Relaxed structures: Sr3HfGe2O9

In Sr3HfGe2O9, one Ge atom in 6 was replaced by Si, Ga or Bi. All runs used one cell of 45 atoms, in which the atoms and the lattice relaxed.

Sr3HfGe2O9 (P-3m1), relaxed in r2SCAN:
{"group": "P-3m1", "cell": {"a": 5.513, "c": 6.781}, "sites": [["Ge", "2d", "1/3", "2/3", 0.1631], ["Hf", "1b", 0, 0, 0.5], ["O", "3e", 0, 0.5, 0], ["O", "6i", 0.1733, 0.3467, 0.3225], ["Sr", "1a", 0, 0, 0], ["Sr", "2d", "1/3", "2/3", 0.6801]]}

Sr3HfGe2O9 (P-3m1), relaxed in r2SCAN+D3(BJ)-ATM:
{"group": "P-3m1", "cell": {"a": 5.502, "c": 6.767}, "sites": [["Ge", "2d", "1/3", "2/3", 0.1628], ["Hf", "1b", 0, 0, 0.5], ["O", "3e", 0, 0.5, 0], ["O", "6i", 0.1734, 0.3468, 0.3224], ["Sr", "1a", 0, 0, 0], ["Sr", "2d", "1/3", "2/3", 0.6795]]}

Si substituting for Ge in Sr3HfGe2O9 (P-3m1), 1 in 6, relaxed in r2SCAN:
{"group": "R3", "cell": {"a": 9.507, "c": 20.259}, "sites": [["Ge", "3a", 0, 0, 0.3875], ["Ge", "3a", 0, 0, 0.7209], ["Ge", "9b", 0.0021, 0.3346, 0.6128], ["Hf", "9b", 0, 0.6694, 0.166], ["O", "9b", 0, 0.1607, 0.0021], ["O", "9b", 0.0007, 0.1675, 0.6664], ["O", "9b", 0.0007, 0.4924, 0.892], ["O", "9b", 0.001, 0.4938, 0.5596], ["O", "9b", 0.0016, 0.8401, 0.7736], ["O", "9b", 0.1545, 0.1541, 0.1061], ["O", "9b", 0.1607, 0.1599, 0.4408], ["O", "9b", 0.1624, 0.3348, 0.5594], ["O", "9b", 0.1665, 0.4987, 0.0001], ["Si", "3a", 0, 0, 0.0554], ["Sr", "3a", 0, 0, 0.2264], ["Sr", "3a", 0, 0, 0.5594], ["Sr", "3a", 0, 0, 0.8948], ["Sr", "9b", 0.0001, 0.6693, 0.9998], ["Sr", "9b", 0.0006, 0.3338, 0.7733]]}

Si substituting for Ge in Sr3HfGe2O9 (P-3m1), 1 in 6, relaxed in PBEsol:
{"group": "R3", "cell": {"a": 9.495, "c": 20.238}, "sites": [["Ge", "3a", 0, 0, 0.3876], ["Ge", "3a", 0, 0, 0.721], ["Ge", "9b", 0.0024, 0.3349, 0.6127], ["Hf", "9b", 0.0001, 0.6697, 0.1659], ["O", "9b", 0.0007, 0.1675, 0.6664], ["O", "9b", 0.0009, 0.4926, 0.8919], ["O", "9b", 0.0012, 0.4944, 0.5595], ["O", "9b", 0.0018, 0.8397, 0.7737], ["O", "9b", 0.1547, 0.1543, 0.1062], ["O", "9b", 0.1604, 0, 0.0021], ["O", "9b", 0.1611, 0.1603, 0.4409], ["O", "9b", 0.1631, 0.335, 0.5593], ["O", "9b", 0.1666, 0.4985, 0.0001], ["Si", "3a", 0, 0, 0.0554], ["Sr", "3a", 0, 0, 0.2267], ["Sr", "3a", 0, 0, 0.5596], ["Sr", "3a", 0, 0, 0.895], ["Sr", "9b", 0.0001, 0.6693, 0.9997], ["Sr", "9b", 0.0006, 0.3339, 0.7731]]}

Si substituting for Ge in Sr3HfGe2O9 (P-3m1), 1 in 6, relaxed in r2SCAN+D3(BJ)-ATM:
{"group": "R3", "cell": {"a": 9.488, "c": 20.216}, "sites": [["Ge", "3a", 0, 0, 0.054], ["Ge", "3a", 0, 0, 0.3875], ["Ge", "9b", 0.0022, 0.3347, 0.2796], ["Hf", "9b", 0, 0.6695, 0.8326], ["O", "9b", 0.0007, 0.4923, 0.5587], ["O", "9b", 0.0007, 0.1675, 0.3331], ["O", "9b", 0.001, 0.4938, 0.2262], ["O", "9b", 0.0016, 0.8401, 0.4403], ["O", "9b", 0.1545, 0.1541, 0.7728], ["O", "9b", 0.1606, 0.1599, 0.1074], ["O", "9b", 0.1607, 0, 0.6687], ["O", "9b", 0.1624, 0.3348, 0.2261], ["O", "9b", 0.1665, 0.4987, 0.6668], ["Si", "3a", 0, 0, 0.722], ["Sr", "3a", 0, 0, 0.2259], ["Sr", "3a", 0, 0, 0.5612], ["Sr", "3a", 0, 0, 0.8929], ["Sr", "9b", 0.0001, 0.6692, 0.6664], ["Sr", "9b", 0.0005, 0.3338, 0.4402]]}

Ga substituting for Ge in Sr3HfGe2O9 (P-3m1), 1 in 6, spin-polarized, relaxed in r2SCAN:
{"group": "R3", "cell": {"a": 9.581, "c": 20.412}, "sites": [["Ga", "3a", 0, 0, 0.7213], ["Ge", "3a", 0, 0, 0.0542], ["Ge", "3a", 0, 0, 0.3881], ["Ge", "9b", 0.0004, 0.3335, 0.6121], ["Hf", "9b", 0.0005, 0.6676, 0.1666], ["O", "9b", 0, 0.1736, 0.6648], ["O", "9b", 0.0005, 0.8411, 0.1074], ["O", "9b", 0.0014, 0.8357, 0.7752], ["O", "9b", 0.0015, 0.166, 0.9999], ["O", "9b", 0.0025, 0.4932, 0.8923], ["O", "9b", 0.1599, 0.1586, 0.4414], ["O", "9b", 0.1609, 0.3348, 0.5586], ["O", "9b", 0.1611, 0.3341, 0.8935], ["O", "9b", 0.166, 0.0014, 0.3339], ["Sr", "3a", 0, 0, 0.227], ["Sr", "3a", 0, 0, 0.5606], ["Sr", "3a", 0, 0, 0.8916], ["Sr", "9b", 0, 0.6683, 0.6671], ["Sr", "9b", 0.0031, 0.3361, 0.4397]]}

Ga substituting for Ge in Sr3HfGe2O9 (P-3m1), 1 in 6, spin-polarized, relaxed in PBEsol:
{"group": "R3", "cell": {"a": 9.568, "c": 20.389}, "sites": [["Ga", "3a", 0, 0, 0.0547], ["Ge", "3a", 0, 0, 0.3876], ["Ge", "3a", 0, 0, 0.7216], ["Ge", "9b", 0.0004, 0.3336, 0.9453], ["Hf", "9b", 0.0005, 0.6677, 0.5], ["O", "9b", 0, 0.1731, 0.9983], ["O", "9b", 0.0005, 0.8406, 0.4408], ["O", "9b", 0.0014, 0.1661, 0.3332], ["O", "9b", 0.0015, 0.8356, 0.1085], ["O", "9b", 0.0026, 0.4936, 0.2255], ["O", "9b", 0.1604, 0.159, 0.7749], ["O", "9b", 0.1612, 0.3348, 0.8918], ["O", "9b", 0.1617, 0.3342, 0.2267], ["O", "9b", 0.1661, 0.0013, 0.6672], ["Sr", "3a", 0, 0, 0.2251], ["Sr", "3a", 0, 0, 0.5607], ["Sr", "3a", 0, 0, 0.8944], ["Sr", "9b", 0.0001, 0.6685, 0.0005], ["Sr", "9b", 0.0035, 0.3365, 0.7727]]}

Ga substituting for Ge in Sr3HfGe2O9 (P-3m1), 1 in 6, spin-polarized, relaxed in r2SCAN+D3(BJ)-ATM:
{"group": "R3", "cell": {"a": 9.562, "c": 20.368}, "sites": [["Ga", "3a", 0, 0, 0.7212], ["Ge", "3a", 0, 0, 0.0541], ["Ge", "3a", 0, 0, 0.388], ["Ge", "9b", 0.0004, 0.3336, 0.6122], ["Hf", "9b", 0.0005, 0.6661, 0.8333], ["O", "9b", 0, 0.1735, 0.6649], ["O", "9b", 0.0005, 0.8411, 0.1074], ["O", "9b", 0.0013, 0.8358, 0.7752], ["O", "9b", 0.0015, 0.166, 0.9999], ["O", "9b", 0.0024, 0.4931, 0.8923], ["O", "9b", 0.1599, 0.1585, 0.4413], ["O", "9b", 0.1608, 0.3348, 0.5587], ["O", "9b", 0.1611, 0.3342, 0.8935], ["O", "9b", 0.166, 0.0014, 0.3339], ["Sr", "3a", 0, 0, 0.2268], ["Sr", "3a", 0, 0, 0.5605], ["Sr", "3a", 0, 0, 0.8914], ["Sr", "9b", 0, 0.6684, 0.6671], ["Sr", "9b", 0.0031, 0.3361, 0.4399]]}

Bi substituting for Ge in Sr3HfGe2O9 (P-3m1), 1 in 6, spin-polarized, relaxed in r2SCAN:
{"group": "R3", "cell": {"a": 9.719, "c": 20.575}, "sites": [["Bi", "3a", 0, 0, 0.0508], ["Ge", "3a", 0, 0, 0.3883], ["Ge", "3a", 0, 0, 0.7204], ["Ge", "9b", 0.0013, 0.3407, 0.9437], ["Hf", "9b", 0.0057, 0.672, 0.502], ["O", "9b", 0.0023, 0.4991, 0.8944], ["O", "9b", 0.003, 0.4957, 0.5595], ["O", "9b", 0.0047, 0.844, 0.7763], ["O", "9b", 0.0058, 0.8433, 0.441], ["O", "9b", 0.0098, 0.4924, 0.224], ["O", "9b", 0.0154, 0.8369, 0.1128], ["O", "9b", 0.1487, 0.4651, 0.6653], ["O", "9b", 0.1636, 0.0006, 0.3331], ["O", "9b", 0.17, 0.0168, 0.6675], ["Sr", "3a", 0, 0, 0.2284], ["Sr", "3a", 0, 0, 0.562], ["Sr", "3a", 0, 0, 0.8852], ["Sr", "9b", 0.0017, 0.6577, 0.0011], ["Sr", "9b", 0.002, 0.3408, 0.1062]]}

Bi substituting for Ge in Sr3HfGe2O9 (P-3m1), 1 in 6, spin-polarized, relaxed in PBEsol:
{"group": "R3", "cell": {"a": 9.707, "c": 20.546}, "sites": [["Bi", "3a", 0, 0, 0.0506], ["Ge", "3a", 0, 0, 0.3886], ["Ge", "3a", 0, 0, 0.7204], ["Ge", "9b", 0.0002, 0.34, 0.9436], ["Hf", "9b", 0.0052, 0.6713, 0.502], ["O", "9b", 0.0072, 0.5031, 0.8951], ["O", "9b", 0.008, 0.4987, 0.56], ["O", "9b", 0.01, 0.8449, 0.441], ["O", "9b", 0.01, 0.8462, 0.7765], ["O", "9b", 0.0148, 0.4943, 0.2227], ["O", "9b", 0.0254, 0.842, 0.113], ["O", "9b", 0.1548, 0.4579, 0.6657], ["O", "9b", 0.1683, 0.0085, 0.3334], ["O", "9b", 0.1737, 0.0252, 0.6673], ["Sr", "3a", 0, 0, 0.2287], ["Sr", "3a", 0, 0, 0.5622], ["Sr", "3a", 0, 0, 0.884], ["Sr", "9b", 0.0025, 0.3424, 0.1057], ["Sr", "9b", 0.0048, 0.6587, 0.0012]]}

Bi substituting for Ge in Sr3HfGe2O9 (P-3m1), 1 in 6, spin-polarized, relaxed in r2SCAN+D3(BJ)-ATM:
{"group": "R3", "cell": {"a": 9.699, "c": 20.526}, "sites": [["Bi", "3a", 0, 0, 0.0506], ["Ge", "3a", 0, 0, 0.3882], ["Ge", "3a", 0, 0, 0.7203], ["Ge", "9b", 0.0013, 0.341, 0.9438], ["Hf", "9b", 0.0058, 0.672, 0.502], ["O", "9b", 0.0026, 0.4992, 0.8943], ["O", "9b", 0.0033, 0.4957, 0.5596], ["O", "9b", 0.0051, 0.8442, 0.7762], ["O", "9b", 0.0058, 0.8433, 0.441], ["O", "9b", 0.0098, 0.4924, 0.224], ["O", "9b", 0.0153, 0.837, 0.1129], ["O", "9b", 0.1486, 0.4648, 0.6655], ["O", "9b", 0.1637, 0.0007, 0.3331], ["O", "9b", 0.1703, 0.0173, 0.6674], ["Sr", "3a", 0, 0, 0.2281], ["Sr", "3a", 0, 0, 0.5616], ["Sr", "3a", 0, 0, 0.8852], ["Sr", "9b", 0.0019, 0.6582, 0.0011], ["Sr", "9b", 0.0021, 0.3406, 0.1065]]}
